Trigonal BaZrAs2O8 from first principles

This crystal was built from BaZrP2O8 (P-3m1) by replacing P by As.

Method
Our DFT code relaxed the cell in HSE06, with our DFT code's soft PAW datasets, plane waves to 420 eV, Gaussian smearing of 0.02 eV. That geometry also served for mBJ (VASP). A copy was also relaxed with r2SCAN (our DFT code) and the machine-learned potential SevenNet-l3i5.

Computing times, on virtual CPUs of a shared AMD EPYC server
Method | k-points | One run
HSE06 (our DFT code) | 5×5×3 | 40 s on 2 CPUs
r2SCAN (our DFT code) | 5×5×3 | 38 s on 1 CPU
mBJ (VASP) | 5×5×3 | not given
PBEsol0 (our DFT code) | 3×3×2 | 44 s on 1 CPU
HSE06+BSE (VASP) | 5×5×3 | not given
SevenNet-l3i5 | n/a | under 1 s on 1 CPU
One run is the wall time to compute the 12-atom cell from scratch, at fixed geometry with those k-points, plus any analysis of its bands, orbitals and charges, which differs between methods. Semilocal runs correct the energies, forces and stresses of PBEsol0 (our DFT code) for a coarse k-mesh, and a single run's time leaves them out. The time of a method with +BSE in its name includes its semilocal bands and screening, but not the run whose gap it borrows.

Properties
Band gap (eV): HSE06 gives 5.60, r2SCAN gives 4.38, mBJ gives 4.93
Formation energy (eV/atom): HSE06 gives −2.284, r2SCAN gives −2.376, SevenNet-l3i5 gives −2.145
Volume per atom (Å³): HSE06 gives 16.48, r2SCAN gives 16.35, SevenNet-l3i5 gives 17.21
Bulk modulus (GPa): SevenNet-l3i5 gives 56
Harmonic-mean electron mass (m_e): r2SCAN gives 0.702
Harmonic-mean hole mass (m_e): r2SCAN gives 2.01, mBJ gives 2.55
Shear modulus (GPa): SevenNet-l3i5 gives 29
Debye temperature from elasticity (K): SevenNet-l3i5 gives 343
Highest TO phonon at Γ (cm⁻¹): HSE06 gives 1014, r2SCAN gives 994, SevenNet-l3i5 gives 940

In HSE06 the gap is indirect. Excitons were added by the Bethe-Salpeter equation (HSE06+BSE, in VASP), on PBEsol bands moved rigidly to the gap of HSE06. In tests, such excitons' binding energies lay up to 35% above those of published calculations. The ions are held still. In a polar crystal their screening weakens the real binding, at times severalfold if it is well under 1 eV. The equation's k-mesh and limited bands can put its refractive index 5% off, or 10% near the absorption edge. HSE06's gap is often 1 to 3 eV too narrow in a wide-gap crystal, and about 1 eV in a thin film, which puts the excitons too low by as much, and an index up to 15% too high. In HSE06+BSE, the lowest direct exciton's binding energy is 0.81 eV, the lowest bright exciton's energy is 4.93 eV and the mean refractive index at 589 nm is 1.88. The binding energy counts from the smallest direct gap, and that exciton is dark or weak.

Stability
At 0 K, HSE06 finds it unstable, with imaginary vibration at the zone centre (down to 42i cm⁻¹).

Structure
The crystal is trigonal (P-3m1). Its primitive cell in fractional coordinates:
a, b, c = 5.5, 5.5, 7.547 Å; α, β, γ = 90°, 90°, 120°
O 0.3333 0.6667 0.0312
O 0.6667 0.3333 0.9688
O 0.1677 0.8323 0.3275
O 0.8323 0.1677 0.6725
O 0.1677 0.3355 0.3275
O 0.8323 0.6645 0.6725
O 0.6645 0.8323 0.3275
O 0.3355 0.1677 0.6725
As 0.3333 0.6667 0.2493
As 0.6667 0.3333 0.7507
Zr 0 0 0.5
Ba 0 0 0